Relaxed structures: TiAl2

In TiAl2, one Al atom in 24 (site 1 of 3) was replaced by Si, Cd or Sn. All runs used one cell of 36 atoms, in which the atoms and the lattice relaxed.

Si substituting for Al (site 1 of 3) in TiAl2 (Cmmm), 1 in 24, relaxed in r2SCAN (VASP):
{"group": "Cmmm", "cell": {"a": 11.692, "b": 12.081, "c": 7.96}, "sites": [["Al", "2d", 0, 0, 0.5], ["Al", "4g", 0.1672, 0.5, 0], ["Al", "4h", 0.1668, 0.5, 0.5], ["Al", "4l", 0, 0.5, 0.2496], ["Al", "8n", 0, 0.1737, 0.2522], ["Al", "8o", 0.1661, 0, 0.2519], ["Al", "16r", 0.1673, 0.3275, 0.2483], ["Si", "2a", 0, 0, 0], ["Ti", "4i", 0, 0.3439, 0], ["Ti", "4j", 0, 0.3444, 0.5], ["Ti", "8p", 0.161, 0.1519, 0], ["Ti", "8q", 0.1665, 0.1568, 0.5]]}

Si substituting for Al (site 1 of 3) in TiAl2 (Cmmm), 1 in 24, relaxed in PBEsol (VASP):
{"group": "Cmmm", "cell": {"a": 11.659, "b": 12.063, "c": 7.925}, "sites": [["Al", "2d", 0, 0, 0.5], ["Al", "4g", 0.1673, 0.5, 0], ["Al", "4h", 0.1668, 0.5, 0.5], ["Al", "4l", 0, 0.5, 0.2495], ["Al", "8n", 0, 0.1739, 0.2522], ["Al", "8o", 0.1658, 0, 0.2519], ["Al", "16r", 0.1673, 0.3271, 0.2483], ["Si", "2a", 0, 0, 0], ["Ti", "4i", 0, 0.3439, 0], ["Ti", "4j", 0, 0.3446, 0.5], ["Ti", "8p", 0.1608, 0.1516, 0], ["Ti", "8q", 0.1665, 0.1567, 0.5]]}

Cd substituting for Al (site 1 of 3) in TiAl2 (Cmmm), 1 in 24, relaxed in r2SCAN (VASP):
{"group": "Cmmm", "cell": {"a": 11.799, "b": 12.141, "c": 7.968}, "sites": [["Al", "2d", 0, 0, 0.5], ["Al", "4g", 0.1664, 0.5, 0], ["Al", "4h", 0.1663, 0.5, 0.5], ["Al", "4l", 0, 0.5, 0.2502], ["Al", "8n", 0, 0.1744, 0.2518], ["Al", "8o", 0.1689, 0, 0.2509], ["Al", "16r", 0.1664, 0.3276, 0.2516], ["Cd", "2a", 0, 0, 0], ["Ti", "4i", 0, 0.3437, 0], ["Ti", "4j", 0, 0.3447, 0.5], ["Ti", "8p", 0.1714, 0.1606, 0], ["Ti", "8q", 0.1666, 0.1555, 0.5]]}

Cd substituting for Al (site 1 of 3) in TiAl2 (Cmmm), 1 in 24, relaxed in PBEsol (VASP):
{"group": "Cmmm", "cell": {"a": 11.764, "b": 12.119, "c": 7.928}, "sites": [["Al", "2d", 0, 0, 0.5], ["Al", "4g", 0.1663, 0.5, 0], ["Al", "4h", 0.1663, 0.5, 0.5], ["Al", "4l", 0, 0.5, 0.2501], ["Al", "8n", 0, 0.1744, 0.2514], ["Al", "8o", 0.1684, 0, 0.2505], ["Al", "16r", 0.1664, 0.3273, 0.2517], ["Cd", "2a", 0, 0, 0], ["Ti", "4i", 0, 0.3437, 0], ["Ti", "4j", 0, 0.3447, 0.5], ["Ti", "8p", 0.1715, 0.1606, 0], ["Ti", "8q", 0.1665, 0.1553, 0.5]]}

Sn substituting for Al (site 1 of 3) in TiAl2 (Cmmm), 1 in 24, relaxed in r2SCAN (VASP):
{"group": "Cmmm", "cell": {"a": 11.804, "b": 12.154, "c": 7.985}, "sites": [["Al", "2d", 0, 0, 0.5], ["Al", "4g", 0.1662, 0.5, 0], ["Al", "4h", 0.1654, 0.5, 0.5], ["Al", "4l", 0, 0.5, 0.2497], ["Al", "8n", 0, 0.1767, 0.2551], ["Al", "8o", 0.1717, 0, 0.2549], ["Al", "16r", 0.1666, 0.3274, 0.2508], ["Sn", "2a", 0, 0, 0], ["Ti", "4i", 0, 0.3443, 0], ["Ti", "4j", 0, 0.3453, 0.5], ["Ti", "8p", 0.1685, 0.1576, 0], ["Ti", "8q", 0.1669, 0.1561, 0.5]]}

Sn substituting for Al (site 1 of 3) in TiAl2 (Cmmm), 1 in 24, relaxed in PBEsol (VASP):
{"group": "Cmmm", "cell": {"a": 11.767, "b": 12.136, "c": 7.949}, "sites": [["Al", "2d", 0, 0, 0.5], ["Al", "4g", 0.1662, 0.5, 0], ["Al", "4h", 0.1653, 0.5, 0.5], ["Al", "4l", 0, 0.5, 0.2496], ["Al", "8n", 0, 0.1768, 0.255], ["Al", "8o", 0.1714, 0, 0.2548], ["Al", "16r", 0.1666, 0.327, 0.2508], ["Sn", "2a", 0, 0, 0], ["Ti", "4i", 0, 0.3445, 0], ["Ti", "4j", 0, 0.3454, 0.5], ["Ti", "8p", 0.1685, 0.1574, 0], ["Ti", "8q", 0.1669, 0.1559, 0.5]]}
